Relaxed structures from a DFT study of Pb on C's site in SiC (F-43m)

They can include metastable forms and reference structures, such as a clean host or a free molecule. Learned potentials proposed many of the starting structures, and made any amorphous part.

A periodic cell (C35PbSi36, charge +2, net moment 2 μB), relaxed in HSE06:
72
Lattice="0 -4.3567 8.7134 8.7134 0 4.3567 -4.3567 8.7134 0" pbc="T T T"
Pb 1.092 1.147 1.088
C -1.158 3.339 1.09
Si -2.235 4.409 2.19
Si 0.048 6.477 2.178
Si 2.465 -0.291 2.459
Si -0.305 2.432 2.477
C 1.078 -1.137 3.325
C 3.322 1.1 3.313
C 1.095 3.331 3.322
C -1.093 5.448 3.279
C 3.263 5.438 3.262
C 1.093 7.615 3.263
C -1.182 1.087 3.37
Si 2.15 6.484 4.342
Si -0.011 0.012 4.386
Si 4.414 0.001 4.4
Si 2.18 2.197 4.37
Si 6.514 2.192 4.366
Si -0.007 4.389 4.406
Si 4.351 4.357 4.355
Si -2.175 6.493 4.415
C 3.283 -1.084 5.443
C 1.085 1.118 5.423
C 3.276 3.271 5.446
C 1.113 5.439 5.441
C 5.415 5.47 5.444
C 5.467 1.103 5.469
C -1.095 3.27 5.453
C -3.278 5.424 5.47
C 3.209 7.581 5.456
Si 0 -2.175 6.517
Si 2.189 0.056 6.484
Si -0.003 2.184 6.535
Si 4.362 2.195 6.54
Si -2.176 4.352 6.527
Si 2.189 4.351 6.539
Si 0.066 6.54 6.488
Si 4.34 6.524 6.541
Si 6.524 0.014 6.554
C -0.997 5.434 7.524
C 5.451 -1.085 7.62
C 1.09 -1.029 7.553
C -1.088 1.088 7.621
C 3.279 1.095 7.613
C -3.267 3.213 7.581
C 1.096 3.258 7.616
C 5.437 3.28 7.638
C 3.262 5.447 7.631
Si 2.482 -1.932 8.412
Si 6.536 -2.171 8.707
Si 0.004 0.014 8.709
Si 4.403 0.042 8.7
Si -2.185 2.151 8.714
Si 2.183 2.172 8.698
Si 0.02 4.353 8.688
Si 4.342 4.358 8.719
Si 6.48 2.192 8.776
C 5.427 -3.263 9.775
C 7.617 -1.091 9.806
C 3.339 -1.034 9.801
C 1.114 1.064 9.79
C 5.439 1.087 9.825
C -1.033 3.207 9.79
C 3.256 3.26 9.799
Si 2.129 4.35 10.837
Si 4.383 -2.173 10.881
Si 2.187 -0.001 10.881
Si 6.536 -0.002 10.899
Si 4.333 2.132 10.855
C 7.566 -3.256 11.931
C 5.444 -1.086 11.983
Si 4.07 4.076 12.794

A periodic cell (C35PbSi36), relaxed in HSE06:
72
Lattice="0 -4.3567 8.7134 8.7134 0 4.3567 -4.3567 8.7134 0" pbc="T T T"
Pb 1.087 1.087 1.088
C -1.169 3.36 1.086
Si -2.23 4.413 2.184
Si 0.046 6.476 2.176
Si 2.418 -0.241 2.42
Si -0.23 2.433 2.415
C -1.151 1.099 3.349
C 3.356 1.09 3.347
C 1.099 3.361 3.339
C -1.091 5.443 3.283
C 3.265 5.439 3.264
C 1.092 7.609 3.265
C 1.087 -1.169 3.358
Si 0.002 0.008 4.37
Si 4.417 0.003 4.404
Si 2.189 2.2 4.352
Si 6.528 2.187 4.36
Si -0.004 4.391 4.411
Si 4.354 4.365 4.355
Si -2.18 6.488 4.418
Si 2.148 6.485 4.354
C 3.283 -1.087 5.449
C 1.092 1.128 5.412
C 3.279 3.276 5.449
C 5.41 5.479 5.45
C 3.184 7.554 5.448
C 5.484 1.1 5.479
C -1.095 3.272 5.454
C -3.277 5.411 5.482
C 1.092 5.44 5.457
Si -0.007 -2.18 6.525
Si 2.184 0.056 6.478
Si -0.004 2.185 6.529
Si 4.369 2.193 6.538
Si -2.188 4.34 6.546
Si 2.182 4.355 6.54
Si 0.046 6.536 6.508
Si 4.337 6.54 6.545
Si 6.547 0.009 6.551
C 1.086 -1.005 7.531
C -1.028 5.443 7.544
C 5.454 -1.084 7.619
C -1.089 1.091 7.616
C 3.279 1.096 7.609
C -3.28 3.177 7.557
C 1.09 3.259 7.617
C 5.441 3.282 7.635
C 3.259 5.444 7.635
Si 2.41 -1.932 8.472
Si 6.529 -2.173 8.709
Si 0.003 0.014 8.705
Si 4.408 0.04 8.7
Si -2.187 2.165 8.713
Si 2.182 2.169 8.699
Si -0.008 4.349 8.694
Si 4.344 4.354 8.723
Si 6.502 2.189 8.758
C 5.41 -3.269 9.766
C 7.617 -1.089 9.801
C 3.356 -1.015 9.797
C 1.123 1.055 9.792
C 5.45 1.088 9.8
C -1.012 3.178 9.801
C 3.252 3.256 9.795
Si 2.122 4.353 10.837
Si 4.37 -2.177 10.885
Si 2.197 -0.003 10.884
Si 6.535 0.003 10.89
Si 4.344 2.129 10.854
C 7.533 -3.267 11.897
C 5.446 -1.082 11.982
Si 4.113 4.125 12.833

A periodic cell (C35PbSi36, charge +1, net moment 1 μB), relaxed in HSE06:
72
Lattice="0 -4.3567 8.7134 8.7134 0 4.3567 -4.3567 8.7134 0" pbc="T T T"
Pb 1.132 1.115 1.131
C -1.18 3.365 1.081
Si -2.237 4.42 2.187
Si 0.055 6.47 2.178
Si 2.437 -0.282 2.438
Si -0.297 2.431 2.418
C 3.351 1.086 3.34
C 1.097 3.327 3.308
C -1.087 5.442 3.284
C 3.265 5.44 3.262
C 1.101 7.612 3.267
C 1.088 -1.175 3.365
C -1.169 1.096 3.36
Si 2.159 6.491 4.347
Si -0.001 0.008 4.374
Si 4.418 0.002 4.403
Si 2.19 2.193 4.353
Si 6.513 2.2 4.361
Si -0.001 4.382 4.398
Si 4.353 4.364 4.356
Si -2.174 6.486 4.423
C 3.288 -1.087 5.448
C 1.09 1.128 5.41
C 3.277 3.274 5.444
C 1.114 5.441 5.442
C 5.408 5.481 5.448
C 5.478 1.104 5.475
C -1.094 3.272 5.454
C -3.277 5.415 5.483
C 3.216 7.592 5.459
Si -0.004 -2.168 6.513
Si 2.188 0.064 6.471
Si -0.001 2.186 6.529
Si 4.366 2.196 6.537
Si -2.177 4.351 6.536
Si 2.189 4.352 6.538
Si 0.06 6.538 6.497
Si 6.532 0.019 6.557
Si 4.346 6.536 6.554
C 1.085 -0.999 7.52
C -1.008 5.438 7.532
C 5.454 -1.082 7.62
C -1.093 1.095 7.614
C 3.28 1.099 7.609
C -3.27 3.221 7.593
C 1.094 3.259 7.615
C 5.437 3.285 7.637
C 3.259 5.447 7.633
Si 2.422 -1.93 8.41
Si 6.53 -2.171 8.708
Si 0.002 0.018 8.7
Si 4.397 0.037 8.7
Si -2.178 2.161 8.724
Si 2.183 2.17 8.698
Si 0.005 4.345 8.696
Si 4.344 4.36 8.723
Si 6.489 2.194 8.767
C 5.419 -3.266 9.772
C 7.612 -1.085 9.8
C 3.335 -1.04 9.793
C 1.124 1.054 9.788
C 5.436 1.094 9.819
C -1.002 3.172 9.801
C 3.254 3.262 9.799
Si 2.125 4.354 10.838
Si 4.37 -2.182 10.884
Si 2.192 -0.006 10.875
Si 6.532 0.003 10.894
Si 4.336 2.14 10.863
C 7.551 -3.249 11.915
C 5.438 -1.081 11.977
Si 4.077 4.121 12.806

A periodic cell (C35PbSi36, charge -2), relaxed in HSE06:
72
Lattice="0 -4.3567 8.7134 8.7134 0 4.3567 -4.3567 8.7134 0" pbc="T T T"
Pb 1.089 1.067 1.084
C -1.174 3.358 1.082
Si -2.23 4.403 2.19
Si 0.035 6.478 2.184
Si 2.438 -0.273 2.438
Si -0.248 2.435 2.419
C 1.074 -1.172 3.35
C 3.347 1.092 3.344
C 1.095 3.349 3.332
C -1.097 5.438 3.281
C 3.258 5.428 3.255
C 1.087 7.602 3.258
C -1.158 1.093 3.353
Si 2.186 2.201 4.342
Si 6.53 2.193 4.345
Si 4.343 4.352 4.342
Si 2.149 6.487 4.335
Si -0.009 0 4.357
Si 4.406 -0.011 4.386
Si -0.013 4.376 4.396
Si -2.178 6.499 4.403
C 3.277 -1.09 5.445
C 1.088 1.12 5.412
C 3.271 3.27 5.446
C 1.088 5.436 5.447
C 5.404 5.471 5.445
C 3.183 7.542 5.448
C 5.482 1.095 5.47
C -1.1 3.267 5.454
C -3.281 5.412 5.474
Si -0.017 -2.177 6.529
Si 2.184 0.041 6.487
Si 6.552 0 6.55
Si -0.012 2.185 6.532
Si 4.365 2.196 6.537
Si -2.189 4.335 6.547
Si 2.179 4.345 6.542
Si 0.041 6.543 6.505
Si 4.33 6.54 6.546
C 1.077 -1.015 7.531
C -3.28 3.173 7.548
C -1.03 5.437 7.531
C 5.454 -1.086 7.611
C -1.096 1.084 7.61
C 3.275 1.098 7.601
C 1.084 3.255 7.613
C 5.433 3.276 7.632
C 3.253 5.437 7.63
Si 2.421 -1.928 8.452
Si 6.522 -2.173 8.698
Si -0.008 -0.003 8.694
Si 4.395 0.031 8.684
Si -2.189 2.168 8.7
Si 2.175 2.171 8.686
Si -0.023 4.337 8.683
Si 4.334 4.346 8.713
Si 6.498 2.193 8.752
C 5.4 -3.274 9.763
C 7.612 -1.095 9.794
C 3.348 -1.017 9.79
C 1.116 1.051 9.787
C 5.441 1.084 9.794
C -1.02 3.166 9.789
C 3.246 3.249 9.783
Si 2.121 4.338 10.84
Si 4.356 -2.172 10.887
Si 2.192 -0.02 10.883
Si 6.533 -0.011 10.892
Si 4.331 2.133 10.856
C 7.53 -3.268 11.888
C 5.44 -1.089 11.976
Si 4.083 4.093 12.803

A periodic cell (C35PbSi36, charge -1, net moment 1 μB), relaxed in HSE06:
72
Lattice="0 -4.3567 8.7134 8.7134 0 4.3567 -4.3567 8.7134 0" pbc="T T T"
Pb 1.091 1.078 1.089
C -1.169 3.362 1.087
Si -2.228 4.411 2.191
Si 0.043 6.479 2.183
Si 2.432 -0.256 2.434
Si -0.239 2.439 2.422
C 3.355 1.094 3.348
C 1.1 3.358 3.339
C -1.091 5.444 3.286
C 3.264 5.436 3.262
C 1.092 7.607 3.264
C 1.083 -1.168 3.357
C -1.153 1.099 3.354
Si 2.19 2.203 4.35
Si 2.151 6.488 4.347
Si -0.001 0.007 4.366
Si 4.415 -0.001 4.398
Si 6.532 2.194 4.355
Si -0.006 4.386 4.407
Si 4.351 4.361 4.352
Si -2.176 6.496 4.414
C 3.284 -1.085 5.45
C 1.093 1.127 5.415
C 5.486 1.101 5.476
C -1.095 3.272 5.458
C 3.278 3.276 5.451
C -3.277 5.415 5.481
C 1.093 5.441 5.455
C 5.41 5.478 5.45
C 3.186 7.55 5.45
Si -0.01 -2.175 6.53
Si 2.188 0.052 6.485
Si -0.005 2.188 6.533
Si 4.37 2.198 6.54
Si -2.186 4.341 6.55
Si 2.183 4.353 6.544
Si 0.047 6.543 6.509
Si 4.336 6.543 6.548
Si 6.553 0.008 6.553
C 1.085 -1.007 7.533
C -1.025 5.443 7.54
C 5.458 -1.081 7.618
C -1.09 1.091 7.616
C 3.28 1.101 7.607
C -3.277 3.178 7.555
C 1.09 3.26 7.618
C 5.439 3.282 7.637
C 3.259 5.443 7.636
Si 2.421 -1.925 8.462
Si 6.528 -2.17 8.707
Si 0 0.008 8.701
Si 4.404 0.038 8.694
Si -2.186 2.169 8.709
Si 2.181 2.172 8.695
Si -0.012 4.346 8.692
Si 4.342 4.353 8.722
Si 6.503 2.195 8.758
C 5.408 -3.269 9.767
C 7.617 -1.089 9.8
C 3.355 -1.013 9.797
C 1.121 1.055 9.792
C 5.449 1.089 9.8
C -1.013 3.174 9.797
C 3.251 3.255 9.791
Si 2.124 4.348 10.841
Si 4.365 -2.172 10.889
Si 2.196 -0.009 10.886
Si 6.537 -0.001 10.894
Si 4.339 2.134 10.857
C 7.534 -3.265 11.894
C 5.446 -1.082 11.981
Si 4.1 4.11 12.819

A periodic cell (C35PbSi36, charge +6), relaxed in HSE06:
72
Lattice="0 -4.3567 8.7134 8.7134 0 4.3567 -4.3567 8.7134 0" pbc="T T T"
Pb 1.078 1.122 1.084
C -1.1 3.285 1.069
Si -2.253 4.416 2.199
Si 0.054 6.475 2.182
Si 2.552 -0.373 2.549
Si -0.398 2.575 2.57
C 1.07 -1.102 3.282
C -1.102 1.08 3.288
C 3.283 1.107 3.281
C 1.109 3.284 3.279
C -1.089 5.444 3.273
C 3.265 5.435 3.262
C 1.09 7.618 3.266
Si 2.135 6.466 4.336
Si 0.002 0.009 4.401
Si 4.419 -0.005 4.41
Si 2.179 2.184 4.396
Si 6.496 2.18 4.36
Si 4.35 4.338 4.352
Si -0.018 4.397 4.424
Si -2.172 6.482 4.42
C 3.275 -1.089 5.447
C 1.073 1.112 5.443
C 3.269 3.266 5.445
C 5.425 5.449 5.43
C 5.452 1.106 5.463
C -1.095 3.271 5.457
C -3.283 5.43 5.452
C 1.114 5.431 5.457
C 3.251 7.614 5.457
Si -0.003 -2.181 6.495
Si 6.51 0.016 6.531
Si 2.199 0.075 6.478
Si 4.353 2.195 6.535
Si -2.194 4.361 6.512
Si 4.351 6.5 6.531
Si 0.072 6.554 6.492
Si -0.005 2.188 6.555
Si 2.199 4.34 6.55
C 1.067 -1.076 7.609
C 5.456 -1.083 7.621
C -1.091 1.09 7.627
C 3.275 1.089 7.623
C -3.256 3.25 7.612
C 1.089 3.269 7.623
C 5.445 3.269 7.633
C -1.074 5.436 7.606
C 3.269 5.448 7.623
Si 2.567 -1.783 8.319
Si 6.555 -2.172 8.706
Si 0.004 0.043 8.712
Si 4.415 0.052 8.688
Si -2.186 2.137 8.715
Si 2.179 2.185 8.697
Si 0.04 4.361 8.707
Si 4.339 4.359 8.709
Si 6.477 2.206 8.781
C 5.445 -3.252 9.781
C 3.282 -1.081 9.823
C 7.626 -1.087 9.802
C 1.106 1.082 9.787
C 5.458 1.073 9.827
C -1.075 3.252 9.78
C 3.266 3.26 9.801
Si 4.327 2.115 10.835
Si 2.126 4.341 10.821
Si 4.402 -2.182 10.887
Si 2.175 0.024 10.877
Si 6.55 -0.016 10.911
C 7.604 -3.248 11.965
C 5.446 -1.093 11.982
Si 3.978 3.982 12.688

A periodic cell (C35PbSi36, charge +5, net moment 1 μB), relaxed in HSE06:
72
Lattice="0 -4.3567 8.7134 8.7134 0 4.3567 -4.3567 8.7134 0" pbc="T T T"
Pb 1.088 1.18 1.091
C -1.124 3.304 1.082
Si -2.247 4.409 2.197
Si 0.054 6.475 2.18
Si 2.535 -0.365 2.528
Si -0.385 2.503 2.553
C 1.067 -1.099 3.283
C -1.165 1.078 3.347
C 3.278 1.107 3.272
C 1.101 3.294 3.291
C -1.092 5.449 3.272
C 3.264 5.436 3.262
C 1.092 7.621 3.263
Si 2.141 6.473 4.332
Si -0.011 0.013 4.4
Si 4.416 -0.004 4.405
Si 2.174 2.186 4.391
Si 6.5 2.187 4.367
Si 4.349 4.342 4.353
Si -0.016 4.391 4.412
Si -2.17 6.487 4.418
C 3.278 -1.086 5.442
C 1.074 1.11 5.439
C 3.27 3.265 5.443
C 1.124 5.433 5.44
C 5.422 5.454 5.434
C 5.452 1.107 5.462
C -1.096 3.268 5.455
C -3.28 5.433 5.456
C 3.246 7.615 5.461
Si 0.002 -2.176 6.503
Si 6.507 0.018 6.544
Si 2.197 0.066 6.485
Si -0.005 2.187 6.55
Si 4.353 2.195 6.538
Si 2.198 4.344 6.544
Si -2.179 4.362 6.511
Si 0.079 6.546 6.48
Si 4.349 6.506 6.531
C -1.013 5.431 7.548
C 1.08 -1.064 7.593
C 5.453 -1.086 7.62
C -1.091 1.089 7.628
C 3.276 1.091 7.621
C -3.253 3.252 7.611
C 1.095 3.264 7.62
C 5.438 3.272 7.637
C 3.268 5.45 7.623
Si 2.558 -1.855 8.334
Si 6.551 -2.17 8.705
Si 0.003 0.03 8.713
Si 4.406 0.045 8.692
Si -2.186 2.14 8.717
Si 2.181 2.181 8.697
Si 0.042 4.36 8.695
Si 4.341 4.361 8.711
Si 6.467 2.197 8.786
C 5.445 -3.254 9.781
C 3.299 -1.069 9.814
C 7.622 -1.09 9.808
C 1.107 1.076 9.787
C 5.441 1.076 9.838
C -1.066 3.247 9.779
C 3.263 3.263 9.802
Si 4.324 2.122 10.843
Si 2.131 4.344 10.827
Si 4.398 -2.178 10.883
Si 2.176 0.013 10.879
Si 6.543 -0.012 10.91
C 7.609 -3.246 11.972
C 5.444 -1.093 11.983
Si 4.003 4 12.716

A periodic cell (C35PbSi36, charge +2), relaxed in HSE06:
72
Lattice="0 -4.3567 8.7134 8.7134 0 4.3567 -4.3567 8.7134 0" pbc="T T T"
C -1.188 3.362 1.075
Pb 1.182 1.135 1.161
Si -2.243 4.418 2.19
Si 0.064 6.46 2.178
Si -0.355 2.415 2.415
Si 2.453 -0.311 2.456
C 3.354 1.077 3.34
C 1.099 3.281 3.272
C -1.083 5.433 3.282
C 3.265 5.433 3.262
C 1.109 7.609 3.269
C 1.09 -1.182 3.371
C -1.182 1.086 3.372
Si 2.162 6.485 4.337
Si -0.001 0.002 4.38
Si 4.421 -0.005 4.408
Si 2.193 2.176 4.356
Si 6.498 2.202 4.364
Si -0.003 4.364 4.383
Si 4.352 4.354 4.358
Si -2.171 6.477 4.428
C 3.291 -1.094 5.448
C 1.088 1.124 5.41
C 3.275 3.266 5.441
C 1.133 5.433 5.428
C 5.406 5.475 5.448
C 5.475 1.1 5.476
C -1.095 3.265 5.454
C -3.277 5.411 5.483
C 3.25 7.628 5.471
Si 0 -2.163 6.503
Si 2.19 0.064 6.466
Si 0 2.181 6.532
Si 4.363 2.192 6.538
Si 2.195 4.343 6.538
Si -2.169 4.357 6.528
Si 0.069 6.532 6.487
Si 6.519 0.022 6.566
Si 4.358 6.529 6.562
C 1.081 -1.001 7.514
C -0.993 5.428 7.522
C 5.452 -1.089 7.62
C -1.097 1.095 7.616
C 3.28 1.092 7.611
C -3.261 3.269 7.642
C 1.098 3.255 7.615
C 5.433 3.28 7.638
C 3.259 5.446 7.63
Si 2.426 -1.939 8.361
Si 6.533 -2.173 8.707
Si 0 0.016 8.698
Si 4.386 0.026 8.7
Si -2.171 2.155 8.74
Si 2.183 2.165 8.698
Si 0.015 4.338 8.697
Si 4.344 4.36 8.722
Si 6.478 2.193 8.776
C 5.425 -3.266 9.775
C 3.315 -1.073 9.793
C 7.609 -1.087 9.8
C 1.126 1.047 9.786
C 5.425 1.093 9.839
C -0.993 3.165 9.805
C 3.255 3.262 9.803
Si 2.122 4.35 10.833
Si 4.372 -2.193 10.886
Si 2.189 -0.018 10.866
Si 6.531 -0.003 10.902
Si 4.323 2.14 10.867
C 7.563 -3.238 11.931
C 5.432 -1.086 11.976
Si 4.024 4.1 12.767

A periodic cell (C35PbSi36, charge +4), relaxed in HSE06:
72
Lattice="0 -4.3567 8.7134 8.7134 0 4.3567 -4.3567 8.7134 0" pbc="T T T"
Pb 1.091 1.218 1.095
C -1.147 3.322 1.092
Si -2.241 4.406 2.193
Si 0.053 6.474 2.18
Si 2.525 -0.353 2.508
Si -0.364 2.431 2.523
C 1.068 -1.095 3.282
C 3.277 1.109 3.269
C 1.093 3.305 3.304
C 3.264 5.437 3.262
C -1.094 5.452 3.273
C 1.093 7.622 3.261
C -1.208 1.076 3.386
Si 2.148 6.477 4.329
Si -0.022 0.017 4.397
Si 4.412 -0.005 4.403
Si 2.169 2.192 4.385
Si 6.505 2.195 4.374
Si 4.351 4.347 4.355
Si -0.011 4.386 4.401
Si -2.166 6.493 4.415
C 3.28 -1.083 5.441
C 1.077 1.108 5.434
C 3.273 3.265 5.443
C 1.132 5.437 5.429
C 5.418 5.463 5.438
C 5.451 1.107 5.46
C -1.096 3.267 5.452
C -3.277 5.437 5.457
C 3.24 7.617 5.462
Si 0.008 -2.17 6.51
Si 2.193 0.057 6.494
Si -0.004 2.185 6.543
Si 4.354 2.196 6.542
Si 2.197 4.347 6.538
Si -2.165 4.364 6.512
Si 0.084 6.539 6.474
Si 4.345 6.513 6.533
Si 6.506 0.019 6.556
C -0.973 5.426 7.51
C 1.089 -1.056 7.583
C 5.449 -1.087 7.62
C -1.088 1.086 7.626
C 3.278 1.092 7.619
C -3.252 3.254 7.611
C 1.101 3.259 7.616
C 5.434 3.277 7.639
C 3.265 5.452 7.625
Si 2.538 -1.932 8.364
Si 6.546 -2.168 8.704
Si 0.002 0.017 8.715
Si 4.397 0.041 8.697
Si -2.183 2.141 8.716
Si 2.184 2.176 8.696
Si 0.042 4.358 8.685
Si 4.343 4.363 8.712
Si 6.461 2.193 8.79
C 5.443 -3.256 9.783
C 3.317 -1.056 9.808
C 7.62 -1.093 9.811
C 1.108 1.072 9.788
C 5.429 1.083 9.847
C -1.056 3.239 9.778
C 3.261 3.266 9.801
Si 4.319 2.127 10.85
Si 2.134 4.346 10.832
Si 4.393 -2.17 10.878
Si 2.177 0.002 10.879
Si 6.538 -0.008 10.907
C 7.61 -3.243 11.975
C 5.444 -1.093 11.985
Si 4.02 4.018 12.738

A periodic cell (C35PbSi36, charge +3, net moment 1 μB), relaxed in HSE06:
72
Lattice="0 -4.3567 8.7134 8.7134 0 4.3567 -4.3567 8.7134 0" pbc="T T T"
Pb 1.133 1.175 1.146
C -1.167 3.341 1.085
Si -2.242 4.41 2.192
Si 0.056 6.466 2.177
Si 2.474 -0.331 2.468
Si -0.359 2.424 2.473
C 1.077 -1.148 3.332
C 3.312 1.09 3.3
C 1.097 3.295 3.29
C -1.089 5.442 3.277
C 3.265 5.435 3.262
C 1.1 7.614 3.264
C -1.196 1.079 3.379
Si 2.152 6.479 4.332
Si -0.012 0.007 4.389
Si 4.412 -0.005 4.399
Si 2.18 2.184 4.37
Si 6.503 2.196 4.37
Si 4.352 4.349 4.356
Si -0.008 4.375 4.393
Si -2.17 6.485 4.419
C 3.286 -1.089 5.442
C 1.082 1.115 5.421
C 3.274 3.264 5.441
C 1.131 5.434 5.429
C 5.412 5.466 5.442
C 5.46 1.101 5.465
C -1.094 3.265 5.453
C -3.276 5.421 5.47
C 3.242 7.616 5.468
Si 0.007 -2.169 6.508
Si 2.192 0.059 6.478
Si -0.001 2.181 6.537
Si 4.358 2.193 6.539
Si 2.196 4.343 6.537
Si -2.166 4.359 6.52
Si 0.077 6.537 6.479
Si 4.35 6.515 6.548
Si 6.511 0.02 6.56
C 1.089 -1.028 7.545
C -0.98 5.426 7.516
C 5.452 -1.089 7.62
C -1.091 1.087 7.621
C 3.28 1.092 7.614
C -3.255 3.259 7.627
C 1.1 3.255 7.615
C 5.434 3.277 7.639
C 3.261 5.445 7.628
Si 2.49 -1.931 8.36
Si 6.54 -2.173 8.706
Si 0.003 0.014 8.707
Si 4.394 0.034 8.698
Si -2.176 2.143 8.727
Si 2.184 2.168 8.697
Si 0.031 4.346 8.69
Si 4.344 4.359 8.717
Si 6.471 2.192 8.783
C 5.436 -3.263 9.78
C 3.321 -1.061 9.8
C 7.615 -1.093 9.806
C 1.118 1.058 9.787
C 5.429 1.087 9.843
C -1.021 3.197 9.79
C 3.259 3.262 9.803
Si 2.13 4.345 10.835
Si 4.384 -2.182 10.882
Si 2.184 -0.008 10.872
Si 6.536 -0.008 10.904
Si 4.323 2.131 10.858
C 7.593 -3.244 11.958
C 5.44 -1.092 11.98
Si 4.022 4.048 12.755

A periodic cell (C35PbSi36, charge +4, net moment 2 μB), relaxed in DD-RSH-CAM:
72
Lattice="0 -4.3567 8.7134 8.7134 0 4.3567 -4.3567 8.7134 0" pbc="T T T"
Pb 1.146 1.136 1.14
C -1.155 3.338 1.072
Si -2.248 4.418 2.193
Si 0.06 6.469 2.179
Si 2.497 -0.351 2.496
Si -0.369 2.5 2.487
C 1.077 -1.15 3.335
C -1.15 1.086 3.335
C 3.313 1.092 3.305
C 1.104 3.291 3.281
C -1.088 5.442 3.277
C 3.265 5.437 3.263
C 1.1 7.617 3.267
Si 2.146 6.478 4.337
Si -0.002 0.008 4.392
Si 4.415 -0.004 4.406
Si 2.183 2.184 4.376
Si 6.497 2.193 4.365
Si 4.35 4.348 4.356
Si -0.012 4.384 4.403
Si -2.173 6.481 4.424
C 3.281 -1.089 5.448
C 1.079 1.121 5.424
C 3.271 3.267 5.442
C 1.122 5.435 5.444
C 5.413 5.465 5.439
C 5.46 1.105 5.466
C -1.096 3.27 5.456
C -3.28 5.422 5.469
C 3.253 7.625 5.467
Si 0 -2.171 6.5
Si 6.512 0.023 6.548
Si 2.191 0.071 6.473
Si -0.003 2.187 6.541
Si 4.357 2.195 6.537
Si 2.196 4.344 6.543
Si -2.181 4.36 6.519
Si 0.068 6.545 6.491
Si 4.352 6.513 6.547
C 5.454 -1.084 7.621
C 1.073 -1.025 7.551
C -1.095 1.094 7.619
C 3.276 1.093 7.616
C -3.255 3.258 7.626
C 1.094 3.263 7.618
C 5.438 3.276 7.635
C -1.028 5.434 7.56
C 3.263 5.447 7.627
Si 2.487 -1.863 8.347
Si 6.544 -2.171 8.706
Si 0.001 0.032 8.704
Si 4.398 0.04 8.693
Si -2.179 2.144 8.726
Si 2.181 2.176 8.697
Si 0.031 4.35 8.701
Si 4.343 4.36 8.716
Si 6.479 2.2 8.776
C 5.436 -3.258 9.779
C 3.301 -1.073 9.808
C 7.616 -1.086 9.802
C 1.117 1.065 9.786
C 5.44 1.084 9.832
C -1.025 3.2 9.79
C 3.261 3.263 9.803
Si 4.326 2.128 10.849
Si 2.127 4.347 10.829
Si 4.388 -2.186 10.886
Si 2.182 0.007 10.872
Si 6.539 -0.008 10.905
C 7.591 -3.239 11.956
C 5.438 -1.089 11.979
Si 4.007 4.036 12.729

A periodic cell (C35PbSi36, charge +3, net moment 3 μB), relaxed in DD-RSH-CAM:
72
Lattice="0 -4.3567 8.7134 8.7134 0 4.3567 -4.3567 8.7134 0" pbc="T T T"
Pb 1.089 1.08 1.092
C -1.142 3.327 1.078
Si -2.238 4.408 2.19
Si 0.05 6.472 2.179
Si 2.488 -0.311 2.487
Si -0.303 2.492 2.482
C 1.079 -1.145 3.327
C -1.132 1.086 3.323
C 3.328 1.096 3.32
C 1.106 3.325 3.316
C -1.09 5.44 3.278
C 3.266 5.434 3.263
C 1.092 7.61 3.265
Si 2.142 6.474 4.346
Si 0.003 0.006 4.387
Si 4.419 -0.004 4.406
Si 2.186 2.189 4.377
Si 6.511 2.182 4.359
Si 4.352 4.35 4.354
Si -0.009 4.39 4.414
Si -2.175 6.482 4.418
C 3.279 -1.091 5.448
C 1.084 1.116 5.427
C 3.275 3.269 5.447
C 5.419 5.461 5.441
C 5.469 1.1 5.47
C -1.094 3.268 5.455
C -3.28 5.419 5.468
C 1.102 5.433 5.457
C 3.212 7.574 5.454
Si -0.006 -2.183 6.508
Si 6.525 0.009 6.542
Si 2.191 0.06 6.481
Si -0.003 2.184 6.54
Si 4.362 2.191 6.537
Si -2.189 4.346 6.524
Si 2.19 4.346 6.544
Si 0.057 6.542 6.501
Si 4.344 6.513 6.539
C 5.455 -1.087 7.621
C 1.078 -1.035 7.561
C -1.09 1.088 7.619
C 3.278 1.091 7.615
C -3.267 3.205 7.578
C 1.091 3.26 7.619
C 5.442 3.273 7.634
C -1.046 5.434 7.571
C 3.264 5.442 7.63
Si 2.481 -1.869 8.404
Si 6.541 -2.176 8.707
Si 0.003 0.026 8.707
Si 4.409 0.042 8.695
Si -2.186 2.145 8.714
Si 2.181 2.173 8.698
Si 0.02 4.35 8.7
Si 4.343 4.352 8.717
Si 6.492 2.194 8.765
C 5.428 -3.264 9.773
C 7.621 -1.09 9.8
C 3.327 -1.044 9.81
C 1.114 1.064 9.789
C 5.454 1.079 9.811
C -1.037 3.205 9.79
C 3.259 3.254 9.797
Si 4.338 2.122 10.845
Si 2.126 4.344 10.83
Si 4.389 -2.182 10.886
Si 2.187 0.01 10.882
Si 6.542 -0.008 10.898
C 7.562 -3.26 11.924
C 5.446 -1.089 11.981
Si 4.047 4.053 12.763
